Relaxed structures: Cd3SnS3Te

In Cd3SnS3Te, every Sn atom was replaced by Mg, Zn or Ge. Each began in the structure of Cd3SnS3Te, and the atoms and the lattice relaxed within its symmetry.

Cd3SnS3Te (Amm2), relaxed in r2SCAN (VASP):
{"group": "Amm2", "cell": {"a": 4.149, "b": 11.123, "c": 8.28}, "sites": [["Cd", "2b", 0.5, 0, 0.9707], ["Cd", "4d", 0, 0.242, 0.789], ["S", "2a", 0, 0, 0.7472], ["S", "4e", 0.5, 0.2425, 0.9872], ["Sn", "2b", 0.5, 0, 0.5026], ["Te", "2a", 0, 0, 0.2271]]}

Cd3MgS3Te (Amm2), unstable to distortion according to a learned potential, relaxed in PBEsol (VASP):
{"group": "Amm2", "cell": {"a": 3.908, "b": 11.074, "c": 7.834}, "sites": [["Cd", "2b", 0.5, 0, 0.9839], ["Cd", "4d", 0, 0.2427, 0.7466], ["Mg", "2b", 0.5, 0, 0.5243], ["S", "2a", 0, 0, 0.7469], ["S", "4e", 0.5, 0.2388, 0.5015], ["Te", "2a", 0, 0, 0.2488]]}

Cd3ZnS3Te (Amm2), unstable to distortion according to a learned potential, relaxed in PBEsol (VASP):
{"group": "Amm2", "cell": {"a": 3.787, "b": 11.191, "c": 7.849}, "sites": [["Cd", "2b", 0.5, 0, 0.9908], ["Cd", "4d", 0, 0.2427, 0.7409], ["S", "2a", 0, 0, 0.73], ["S", "4e", 0.5, 0.2358, 0.9921], ["Te", "2a", 0, 0, 0.2825], ["Zn", "2b", 0.5, 0, 0.5308]]}

Cd3GeS3Te (Amm2), relaxed in PBEsol (VASP):
{"group": "Amm2", "cell": {"a": 4.141, "b": 9.36, "c": 10.442}, "sites": [["Cd", "2b", 0.5, 0, 0.908], ["Cd", "4d", 0, 0.2354, 0.1815], ["Ge", "2b", 0.5, 0, 0.5265], ["S", "2a", 0, 0, 0.7652], ["S", "4e", 0.5, 0.2218, 0.0442], ["Te", "2a", 0, 0, 0.3489]]}

Cd3GeS3Te (Amm2), held on the lattice of Cd3SnS3Te, relaxed in r2SCAN (VASP):
{"group": "Amm2", "cell": {"a": 4.149, "b": 11.126, "c": 8.278}, "sites": [["Cd", "2b", 0.5, 0, 0.9783], ["Cd", "4d", 0, 0.2335, 0.7064], ["Ge", "2b", 0.5, 0, 0.5062], ["S", "2a", 0, 0, 0.7892], ["S", "4e", 0.5, 0.2489, 0.5174], ["Te", "2a", 0, 0, 0.2787]]}

Cd3GeS3Te (Amm2), held on the lattice of Cd3SnS3Te, relaxed in PBEsol (VASP):
{"group": "Amm2", "cell": {"a": 4.028, "b": 11.194, "c": 7.99}, "sites": [["Cd", "2b", 0.5, 0, 0.9834], ["Cd", "4d", 0, 0.2383, 0.7242], ["Ge", "2b", 0.5, 0, 0.5155], ["S", "2a", 0, 0, 0.7723], ["S", "4e", 0.5, 0.2461, 0.5064], ["Te", "2a", 0, 0, 0.2677]]}
